Cubic Sc5AgS8 from first principles

The starting structure is a calculated one from the Alexandria database (agm006117784).

The geometry is from HSE06 (VASP, 450 eV cutoff) under symmetry constraints. Values from r2SCAN (VASP) and the machine-learned potential SevenNet-l3i5 follow a separate relaxation.

Computing times, on virtual CPUs of a shared Intel Xeon server
Method | k-points | One run
HSE06 (VASP) | 2×2×2 | 5.8 min on 6 CPUs
r2SCAN (VASP) | 4×4×4 | 5.7 min on 1 CPU
LAK (VASP) | 4×4×4 | 5.5 min on 1 CPU
SCAN+rVV10 (VASP) | 4×4×4 | 5.9 min on 1 CPU
revPBE0 (VASP) | 2×2×2 | 4.1 min on 6 CPUs
SevenNet-l3i5 | n/a | under 1 s on 1 CPU
One run is the wall time to compute the 14-atom cell from scratch, at fixed geometry with those k-points, plus any analysis of its bands, orbitals and charges, which differs between methods. Semilocal runs correct the energies, forces and stresses of HSE06 (VASP) for a coarse k-mesh, and a single run's time leaves them out.

The formation energy's elemental references include the S8 molecule. The HSE06 k-mesh is coarse, which can put its gap about 0.05 eV off.

The crystal is cubic (F-43m). Its primitive cell in POSCAR format:
Sc5AgS8
1.0
7.5936 0 0
3.7968 6.5762 0
3.7968 2.1921 6.2001
S Sc Ag
8 5 1
Direct
0.6171 0.1487 0.6171
0.6171 0.6171 0.1487
0.6171 0.6171 0.6171
0.1487 0.6171 0.6171
0.1351 0.5948 0.1351
0.1351 0.1351 0.5948
0.1351 0.1351 0.1351
0.5948 0.1351 0.1351
0.75 0.75 0.75
0.37 0.89 0.37
0.37 0.37 0.89
0.37 0.37 0.37
0.89 0.37 0.37
0 0 0

At 0 K, PBEsol in the program VASP finds no imaginary vibration at the zone centre.

Property | Method and value
Band gap (eV) | HSE06 gives 2.45, r2SCAN gives 1.71
Formation energy (eV/atom) | HSE06 gives −1.906, r2SCAN gives −1.958, SevenNet-l3i5 gives −1.697
Volume per atom (Å³) | HSE06 gives 22.12, r2SCAN gives 22.11, SevenNet-l3i5 gives 22.28
Bulk modulus (GPa) | SevenNet-l3i5 gives 71

In HSE06 the gap is direct; the valence edge is mainly S p and Ag d; the conduction edge is mainly Sc d. revPBE0 typically makes a semiconductor's gap 0.6 eV too wide. The hybrid revPBE0 in the program VASP disagrees on the band gap, giving 3.20 eV. PBEsol in the program GPAW has no result, as it didn't converge within the allowed steps. LDA in the program GPAW has no result, as it didn't converge within the allowed steps.